AlYO3 (P3m1)

AlYO3 was built from LaScO3 (P3m1; itself made from La2O3 by substitution) by replacing Sc by Y, then replacing La by Al.

Method
We optimised the atoms and lattice with plane-wave LDA in VASP, keeping the symmetry. We then ran the hybrid PBE0 (VASP) on the result. For comparison we relaxed it with the machine-learned potential MACE-MPA-0.

Computing times, on virtual CPUs of a shared server
Method | k-points | One run
LDA (VASP) | 8×8×5 | 22 s on 1 CPU
PBE0 (VASP) | 5×5×3 | 7.4 min on 1 CPU
MACE-MPA-0 | n/a | under 1 s on 1 CPU
One run is the wall time to compute the 5-atom cell from scratch, at fixed geometry with those k-points, plus any analysis of its bands, orbitals and charges, which differs between methods.

The PBE0 k-mesh misses a band edge, which was reached by a step of 0.16 eV along the LDA bands.

Structure
The crystal is trigonal (P3m1). Its primitive cell in fractional coordinates:
a, b, c = 3.3, 3.3, 6.044 Å; α, β, γ = 90°, 90°, 120°
O 0 0 0.3912
O 0.6667 0.3333 0.7116
O 0.3333 0.6667 0.0211
Y 0.6667 0.3333 0.1909
Al 0 0 0.6852

Y has 6 O at 2.16 to 2.26 Å; Al has 4 O at 1.78 to 1.91 Å.

Properties
Property | Method and value
Band gap (eV) | LDA gives 3.07, PBE0 gives 5.51
Formation energy (eV/atom) | LDA gives −3.424, MACE-MPA-0 gives −3.156
Volume per atom (Å³) | LDA gives 11.40, MACE-MPA-0 gives 13.08
Mean static permittivity | LDA gives 14.0
Harmonic-mean electron mass (m_e) | LDA gives 0.390
Harmonic-mean hole mass (m_e) | LDA gives 1.25
Long-wavelength refractive index | LDA gives 2.03
Highest TO phonon at Γ (cm⁻¹) | LDA gives 733, MACE-MPA-0 gives 747

In LDA the gap is indirect; the valence edge is mainly O p; the conduction edge is mainly Al s and O s.

Experiment
A sample of this composition has been made, with a cell that fits Pnma (quoted by Hernández-Rodríguez et al., 2017).

Stability
At 0 K, LDA finds it unstable against strain.